Relaxed structures: CaCO3

Films of CaCO3 were cut with (001), (010) or (100) faces. Each has the bulk's composition, and bare surfaces. The in-plane lattice was held at the bulk's, and all atoms relaxed.

CaCO3 (P-1), relaxed in PBEsol:
{"group": "P-1", "cell": {"a": 6.287, "b": 6.359, "c": 6.536, "alpha": 97.47, "beta": 104.76, "gamma": 104.25}, "sites": [["C", "2i", 0.0119, 0.2322, 0.77], ["C", "2i", 0.467, 0.2753, 0.2628], ["Ca", "2i", 0.027, 0.2778, 0.2879], ["Ca", "2i", 0.4773, 0.8205, 0.2261], ["O", "2i", 0.028, 0.6492, 0.3729], ["O", "2i", 0.0846, 0.7631, 0.079], ["O", "2i", 0.1416, 0.1059, 0.7567], ["O", "2i", 0.3863, 0.1547, 0.3883], ["O", "2i", 0.3981, 0.7901, 0.8339], ["O", "2i", 0.3993, 0.445, 0.2308]]}

The (001) surface of CaCO3 (P-1), 12.4 Å film, relaxed in PBEsol:
40
Lattice="6.287 -0.0002 0 -1.5648 6.1637 0 0 0 23.9885" pbc="T T F"
O 3.252 1.774 6.591
O 0.203 4.672 6.561
O 0.564 0.302 7.188
Ca 1.034 2.636 7.213
C 3.805 2.692 7.302
C 0.006 5.649 7.342
O 3.188 3.807 7.487
Ca 3.032 6.12 7.58
O 4.939 2.423 7.891
O 0.839 5.883 8.322
O 0.928 2.863 9.44
O 4.79 0.213 9.919
Ca 5.064 2.702 10.297
O 4.974 5.015 10.329
O 2.832 2.216 10.403
C 1.823 3.01 10.355
C 4.335 6.101 10.53
Ca 0.863 6.073 10.595
O 1.675 3.942 11.227
O 0.126 0.842 11.309
O 4.868 3.058 12.679
O 1.755 6.122 12.762
Ca 2.567 3.991 13.393
C -0.906 3.963 13.458
C 3.172 0.89 13.634
O 2.163 1.684 13.585
Ca -0.069 1.198 13.692
O 4.743 5.048 13.66
O 0.205 3.686 14.069
O 4.067 1.036 14.548
O 2.591 4.18 15.666
O 0.056 1.477 16.097
Ca 0.398 3.944 16.408
O 1.806 0.093 16.502
C 3.424 4.414 16.646
C 1.189 1.207 16.686
Ca 3.96 1.263 16.776
O 4.431 3.598 16.801
O 1.742 2.126 17.397
O 3.227 5.392 17.428

The (010) surface of CaCO3 (P-1), 12.1 Å film, relaxed in PBEsol:
40
Lattice="6.5358 0 0 -1.6017 6.0795 0 0 0 24.4004" pbc="T T F"
O 1.205 3.39 6.603
O 4.374 1.272 7.068
O -0.038 0.728 7.511
Ca 2.179 1.484 7.534
C 1.491 4.192 7.526
C 5.454 1.485 7.694
O 0.684 5.149 7.913
O 2.6 4.035 8.225
Ca 4.869 4.635 8.227
O 5.547 2.463 8.557
O 2.569 1.201 9.791
Ca 1.669 5.14 10.216
O 3.965 5.873 10.151
O -0.744 4.645 10.477
C 2.505 2.21 10.593
O 1.422 2.895 10.671
Ca 5.784 2.199 10.868
C 5.011 5.596 10.88
O 3.525 2.547 11.298
O 0.332 0.238 11.898
O 2.15 5.27 12.503
O 5.493 2.961 13.102
Ca 3.234 3.309 13.533
C 2.406 5.991 13.52
O 1.06 2.613 13.73
C -0.023 3.298 13.808
O 3.226 0.863 13.923
Ca 0.814 0.368 14.185
O 3.451 5.714 14.249
O -0.087 4.307 14.609
O 3.471 3.045 15.843
Ca 4.149 0.872 16.173
O -0.118 1.472 16.175
O 1.798 0.359 16.487
C 3.564 4.023 16.707
C 0.991 1.316 16.874
Ca 0.303 4.024 16.866
O 2.52 4.78 16.889
O 4.644 4.236 17.332
O 1.277 2.118 17.797

The (100) surface of CaCO3 (P-1), 8.7 Å film, relaxed in PBEsol:
30
Lattice="6.3592 0.0001 0 -0.8502 6.4803 0 0 0 20.139" pbc="T T F"
O 1.79 1.715 6.6
O 5.573 4.661 6.594
O 3.5 5.563 6.693
C 4.73 5.584 6.978
Ca 1.251 5.852 7.13
Ca 5.873 2.435 7.327
C 2.37 2.579 7.353
O 6.107 0.091 7.674
O 3.589 2.476 7.736
O 1.651 3.57 7.829
O 1.316 6.446 9.293
O -0.179 2.214 9.568
Ca 3.074 3.587 9.889
O 5.334 4.231 9.922
C 3.188 0.267 10.014
C -0.094 3.37 10.125
Ca 0.02 0.05 10.25
O 3.269 5.886 10.217
O 3.273 1.423 10.571
O 0.928 3.671 10.846
O 1.443 0.067 12.31
O 5.864 1.161 12.403
O 3.346 3.546 12.465
C 0.724 1.058 12.786
Ca 3.58 1.202 12.812
Ca 0.993 4.266 13.009
C 3.873 4.534 13.161
O 5.103 4.555 13.446
O 1.304 1.922 13.539
O 3.03 5.456 13.545
